Al5InGa2P6As2 (P1)

This crystal was modelled from In3GaP3As (Cm; itself made from InP by substitution) by replacing 83.3% of the In by Al in an ordered pattern.

How was it computed?
Our DFT code relaxed the cell in r2SCAN, with our DFT code's soft PAW datasets, plane waves to 500 eV, Gaussian smearing of 0.02 eV. That geometry also served for the hybrid PBE0@PBE (GPAW).

Computing times, on virtual CPUs of a shared Intel Xeon (Granite Rapids) server
Method | k-points | One run
r2SCAN (our DFT code) | 4×4×3 | 3.6 min on 2 CPUs
r2SCAN (VASP) | 4×4×3 | not given
r2SCAN+rVV10 (our DFT code) | 4×4×3 | 2.7 min on 1 CPU
PBE0@PBE (GPAW) | 2×2×2 | not given
One run is the wall time to compute the 16-atom cell from scratch, at fixed geometry with those k-points, plus any analysis of its bands, orbitals and charges, which differs between methods.

The formation energy's elemental references include orthorhombic P.

Where are the atoms?
The crystal is triclinic (P1). Its primitive cell in POSCAR format:
Al5InGa2P6As2
1.0
7.3094 1.9621 0.0069
4.1317 -1.9662 6.0328
3.1815 -3.9344 -6.0278
P Ga As Al In
6 2 2 5 1
Direct
0.7483 0.3847 0.6586
0.2285 0.9098 0.1826
0.6455 0.9798 0.8324
0.1457 0.4823 0.3323
0.2243 0.9024 0.6587
0.7253 0.3925 0.1677
0.4178 0.0752 0.6666
0.9112 0.5758 0.1728
0.1351 0.4707 0.8354
0.6495 0.979 0.3324
0.9134 0.5857 0.661
0.4148 0.0898 0.1652
0.8337 0.1664 0.8319
0.332 0.6683 0.333
0.8393 0.1687 0.3337
0.3357 0.6688 0.836

What is known of its stability?
At 0 K, the machine-learned potential PET-OMat-S finds no imaginary vibration at the zone centre. Its r2SCAN energy of mixing from In3GaP3As and Al3GaP3As in the Cm structure is +6 meV/atom.

What does the calculation predict?
Property | Method and value
Band gap (eV) | r2SCAN gives 1.82, PBE0@PBE gives 2.89
Formation energy (eV/atom) | r2SCAN gives −0.605
Volume per atom (Å³) | r2SCAN gives 21.66
Harmonic-mean hole mass (m_e) | r2SCAN gives 0.34

In r2SCAN the gap is nearly direct in this ordered cell; the valence edge is mainly P p and As p. PBEsol in our DFT code disagrees on the formation energy, giving −0.446 eV/atom.